Relaxed structures: CdSiO3

The crystal structure of CdSiO3 at 2 GPa was changed from Pmn21 to C2/c or R-3. The composition was held, and the atoms and the lattice relaxed at 2 GPa within each structure's symmetry.

CdSiO3 (Pmn21), at 2 GPa, relaxed in PBE:
{"group": "Pmn2_1", "cell": {"a": 3.01, "b": 3.951, "c": 10.646}, "sites": [["Cd", "2a", 0, 0.3617, 0.0882], ["O", "2a", 0, 0.7123, 0.7311], ["O", "2a", 0, 0.8226, 0.3391], ["O", "2a", 0, 0.8394, 0.9937], ["Si", "2a", 0, 0.972, 0.8478]]}

CdSiO3 (C2/c), at 2 GPa, relaxed in PBE:
{"group": "C2/c", "cell": {"a": 10.098, "b": 9.732, "c": 5.298, "beta": 105.24}, "sites": [["Cd", "4e", 0, 0.0996, 0.75], ["Cd", "4e", 0, 0.2851, 0.25], ["O", "8f", 0.1275, 0.0923, 0.1654], ["O", "8f", 0.1277, 0.2753, 0.6423], ["O", "8f", 0.1543, 0.4658, 0.0174], ["Si", "8f", 0.2056, 0.416, 0.7553]]}

CdSiO3 (R-3), at 2 GPa, relaxed in PBE:
{"group": "R-3", "cell": {"a": 4.915, "c": 15.195}, "sites": [["Cd", "6c", 0, 0, 0.3669], ["O", "18f", 0.0061, 0.6092, 0.4337], ["Si", "6c", 0, 0, 0.1625]]}

CdSiO3 (R-3), at 2 GPa, relaxed in r2SCAN+rVV10:
{"group": "R-3", "cell": {"a": 4.854, "c": 14.935}, "sites": [["Cd", "6c", 0, 0, 0.3653], ["O", "18f", 0.006, 0.6094, 0.4332], ["Si", "6c", 0, 0, 0.162]]}
